Relaxed structures: InGa2SbAs2

Films of InGa2SbAs2 with (11-20) faces were cut to different thicknesses. Each has the bulk's composition, and bare surfaces. Indices refer to the conventional cell of the ordered crystal (P3m1). The in-plane lattice was held at the bulk's, and all atoms relaxed.

The (11-20) surface of InGa2SbAs2 (P3m1), 4.2 Å film, relaxed in LDA (VASP):
12
Lattice="10.2485 0 0 0 7.2367 0 0 0 15.0893" pbc="T T F"
Sb 5.882 6.178 6.132
As 9.157 1.393 6.171
As 2.499 3.84 6.418
Ga 7.007 1.044 7.203
In 0.093 3.403 7.307
Ga 3.546 5.852 7.267
Ga 3.546 2.234 7.823
In 0.093 7.021 7.783
Ga 7.007 4.663 7.887
As 2.499 0.222 8.672
As 9.157 5.011 8.918
Sb 5.882 2.559 8.958

The (11-20) surface of InGa2SbAs2 (P3m1), 6.3 Å film, relaxed in LDA (VASP):
18
Lattice="10.2485 0 0 0 7.2367 0 0 0 17.1786" pbc="T T F"
As 9.358 1.124 6.195
Sb 5.98 5.973 6.171
As 2.657 3.665 6.399
Ga 7.046 1.02 6.85
In 0.104 3.424 6.864
Ga 3.497 5.864 7.006
As 2.493 0.218 8.589
In 10.075 0.212 8.589
Ga 3.22 2.646 8.589
Sb 5.883 2.586 8.589
As 9.154 4.985 8.589
Ga 6.688 5.105 8.589
Ga 3.497 5.864 10.173
Ga 7.046 1.02 10.328
In 0.104 3.424 10.315
As 2.657 3.665 10.78
As 9.358 1.124 10.983
Sb 5.98 5.973 11.008

The (11-20) surface of InGa2SbAs2 (P3m1), 8.4 Å film, relaxed in LDA (VASP):
24
Lattice="10.2485 0 0 0 7.2367 0 0 0 19.2679" pbc="T T F"
As 9.33 1.157 6.127
Sb 5.971 5.98 6.114
As 2.681 3.647 6.465
Ga 7.056 0.976 6.904
In 0.152 3.361 6.987
Ga 3.556 5.819 7.131
In 10.131 0.126 8.412
Ga 6.796 4.979 8.417
Ga 3.283 2.535 8.561
As 2.517 0.15 8.662
Sb 5.92 2.523 8.65
As 9.223 4.931 8.653
As 9.223 1.313 10.615
As 2.517 3.769 10.606
Sb 5.92 6.141 10.617
Ga 3.283 6.153 10.706
Ga 6.796 1.361 10.851
In 10.131 3.744 10.856
Ga 3.556 2.2 12.137
In 0.152 6.98 12.281
Ga 7.056 4.594 12.364
As 2.681 0.028 12.803
As 9.33 4.775 13.14
Sb 5.971 2.361 13.154
